Relaxed structures: Sc4AsTe3

Films of Sc4AsTe3 with (100) faces were cut to different thicknesses. Each has the bulk's composition, and bare surfaces. Indices refer to the conventional cell of the ordered crystal (I4/mmm). The in-plane lattice was held at the bulk's, and all atoms relaxed.

The (100) surface of Sc4AsTe3 (I4/mmm), 5.7 Å film, relaxed in r2SCAN:
16
Lattice="5.7707 0 0 0 11.7264 0 0 0 15.8495" pbc="T T F"
Te 2.885 0 6.049
Te 0 2.973 6.125
Te 0 8.754 6.125
As 2.885 5.863 6.511
Sc 0 0 6.712
Sc 2.885 3.165 6.821
Sc 2.885 8.561 6.821
Sc 0 5.863 6.889
Sc 2.885 0 8.96
Sc 0 2.698 9.028
Sc 0 9.029 9.028
Sc 2.885 5.863 9.137
As 0 0 9.339
Te 2.885 2.891 9.725
Te 2.885 8.836 9.725
Te 0 5.863 9.8

The (100) surface of Sc4AsTe3 (I4/mmm), 5.7 Å film, relaxed in PBEsol:
16
Lattice="5.7003 0 0 0 11.5285 0 0 0 15.8495" pbc="T T F"
Te 2.85 0 6.065
Te 0 2.915 6.128
Te 0 8.614 6.128
As 2.85 5.764 6.493
Sc 0 0 6.743
Sc 2.85 3.084 6.838
Sc 2.85 8.444 6.838
Sc 0 5.764 6.892
Sc 2.85 0 8.957
Sc 0 2.68 9.012
Sc 0 8.849 9.012
Sc 2.85 5.764 9.106
As 0 0 9.357
Te 2.85 2.85 9.722
Te 2.85 8.679 9.722
Te 0 5.764 9.785

The (100) surface of Sc4AsTe3 (I4/mmm), 8.5 Å film, relaxed in r2SCAN:
24
Lattice="5.7707 0 0 0 11.7264 0 0 0 18.6991" pbc="T T F"
Te 0 2.923 6.227
Te 0 8.803 6.227
Te 2.885 0 6.289
As 2.885 5.863 6.456
Sc 2.885 3.252 6.602
Sc 0 5.863 6.592
Sc 2.885 8.474 6.602
Sc 0 0 6.796
As 0 0 9.35
Sc 2.885 0 9.35
Sc 0 2.691 9.35
Te 2.885 2.93 9.35
Te 0 5.863 9.35
Sc 2.885 5.863 9.35
Te 2.885 8.796 9.35
Sc 0 9.036 9.35
Sc 0 0 11.903
Sc 2.885 3.252 12.097
Sc 0 5.863 12.107
Sc 2.885 8.474 12.097
As 2.885 5.863 12.243
Te 2.885 0 12.41
Te 0 2.923 12.472
Te 0 8.803 12.472

The (100) surface of Sc4AsTe3 (I4/mmm), 8.5 Å film, relaxed in PBEsol:
24
Lattice="5.7003 0 0 0 11.5285 0 0 0 18.6991" pbc="T T F"
Te 2.85 0 6.315
Te 0 2.869 6.264
Te 0 8.659 6.264
As 2.85 5.764 6.488
Sc 2.85 3.157 6.633
Sc 0 5.764 6.625
Sc 2.85 8.372 6.633
Sc 0 0 6.816
As 0 0 9.35
Sc 2.85 0 9.35
Sc 0 2.682 9.35
Te 2.85 2.883 9.35
Te 0 5.764 9.35
Sc 2.85 5.764 9.35
Te 2.85 8.645 9.35
Sc 0 8.847 9.35
Sc 0 0 11.883
Sc 2.85 3.157 12.066
Sc 0 5.764 12.074
Sc 2.85 8.372 12.066
As 2.85 5.764 12.211
Te 2.85 0 12.384
Te 0 2.869 12.435
Te 0 8.659 12.435

The (100) surface of Sc4AsTe3 (I4/mmm), 11.4 Å film, relaxed in r2SCAN:
32
Lattice="5.7707 0 0 0 11.7264 0 0 0 21.5486" pbc="T T F"
Te 2.885 0 6.069
Te 0 2.965 6.082
Te 0 8.762 6.082
As 2.885 5.863 6.585
Sc 0 0 6.737
Sc 2.885 3.188 6.683
Sc 0 5.863 6.717
Sc 2.885 8.538 6.683
Sc 2.885 0 9.03
Sc 0 2.65 9.03
Sc 0 9.077 9.03
As 0 0 9.356
Sc 2.885 5.863 9.402
Te 2.885 2.908 9.503
Te 0 5.863 9.515
Te 2.885 8.818 9.503
Te 2.885 0 12.034
Te 0 2.955 12.046
Te 0 8.771 12.046
Sc 0 0 12.147
As 2.885 5.863 12.193
Sc 2.885 3.214 12.519
Sc 0 5.863 12.519
Sc 2.885 8.513 12.519
Sc 2.885 0 14.832
Sc 2.885 5.863 14.811
Sc 0 2.675 14.865
Sc 0 9.051 14.865
As 0 0 14.963
Te 2.885 2.899 15.466
Te 0 5.863 15.48
Te 2.885 8.828 15.466

The (100) surface of Sc4AsTe3 (I4/mmm), 11.4 Å film, relaxed in PBEsol:
32
Lattice="5.7003 0 0 0 11.5285 0 0 0 21.5486" pbc="T T F"
Te 2.85 0 6.076
Te 0 2.912 6.102
Te 0 8.617 6.102
As 2.85 5.764 6.609
Sc 0 0 6.779
Sc 2.85 3.09 6.754
Sc 0 5.764 6.786
Sc 2.85 8.438 6.754
Sc 2.85 0 9.006
Sc 0 2.642 9.016
Sc 0 8.887 9.016
As 0 0 9.386
Sc 2.85 5.764 9.372
Te 2.85 2.853 9.56
Te 0 5.764 9.571
Te 2.85 8.675 9.56
Te 2.85 0 11.977
Te 0 2.911 11.989
Te 0 8.617 11.989
Sc 0 0 12.177
As 2.85 5.764 12.162
Sc 2.85 3.122 12.533
Sc 0 5.764 12.542
Sc 2.85 8.406 12.533
Sc 2.85 0 14.762
Sc 0 2.674 14.795
Sc 2.85 5.764 14.77
Sc 0 8.855 14.795
As 0 0 14.94
Te 2.85 2.853 15.447
Te 2.85 8.676 15.447
Te 0 5.764 15.472

The (100) surface of Sc4AsTe3 (I4/mmm), 14.2 Å film, relaxed in r2SCAN:
40
Lattice="5.7707 0 0 0 11.7264 0 0 0 24.3982" pbc="T T F"
Te 0 2.931 6.108
Te 0 8.795 6.108
Te 2.885 0 6.167
As 2.885 5.863 6.485
Sc 2.885 3.223 6.587
Sc 0 5.863 6.581
Sc 2.885 8.503 6.587
Sc 0 0 6.786
Sc 0 2.647 9.11
Sc 0 9.08 9.11
Sc 2.885 0 9.163
As 0 0 9.411
Te 2.885 2.919 9.365
Te 0 5.863 9.355
Sc 2.885 5.863 9.368
Te 2.885 8.807 9.365
Sc 0 0 12.199
Te 2.885 0 12.199
Te 0 2.933 12.199
Sc 2.885 3.255 12.199
Sc 0 5.863 12.199
As 2.885 5.863 12.199
Sc 2.885 8.471 12.199
Te 0 8.793 12.199
As 0 0 14.987
Te 2.885 2.919 15.033
Te 0 5.863 15.044
Sc 2.885 5.863 15.03
Te 2.885 8.807 15.033
Sc 2.885 0 15.236
Sc 0 2.647 15.289
Sc 0 9.08 15.289
Sc 0 0 17.612
Sc 2.885 3.223 17.812
Sc 0 5.863 17.817
Sc 2.885 8.503 17.812
As 2.885 5.863 17.914
Te 2.885 0 18.231
Te 0 2.931 18.29
Te 0 8.795 18.29

The (100) surface of Sc4AsTe3 (I4/mmm), 14.2 Å film, relaxed in PBEsol:
40
Lattice="5.7003 0 0 0 11.5285 0 0 0 24.3982" pbc="T T F"
Te 2.85 0 6.211
Te 0 2.875 6.161
Te 0 8.653 6.161
As 2.85 5.764 6.544
Sc 0 5.764 6.647
Sc 2.85 3.129 6.658
Sc 2.85 8.4 6.658
Sc 0 0 6.848
Sc 0 2.639 9.136
Sc 0 8.889 9.136
Sc 2.85 0 9.183
Te 2.85 2.871 9.409
Te 0 5.764 9.393
Sc 2.85 5.764 9.393
Te 2.85 8.657 9.409
As 0 0 9.452
Sc 0 0 12.199
Te 2.85 0 12.199
Te 0 2.881 12.199
Sc 2.85 3.166 12.199
Sc 0 5.764 12.199
As 2.85 5.764 12.199
Sc 2.85 8.362 12.199
Te 0 8.647 12.199
As 0 0 14.946
Te 2.85 2.871 14.989
Te 0 5.764 15.005
Sc 2.85 5.764 15.005
Te 2.85 8.657 14.989
Sc 2.85 0 15.215
Sc 0 2.639 15.263
Sc 0 8.889 15.263
Sc 0 0 17.55
Sc 2.85 3.129 17.74
Sc 2.85 8.4 17.74
Sc 0 5.764 17.751
As 2.85 5.764 17.854
Te 2.85 0 18.187
Te 0 2.875 18.237
Te 0 8.653 18.237
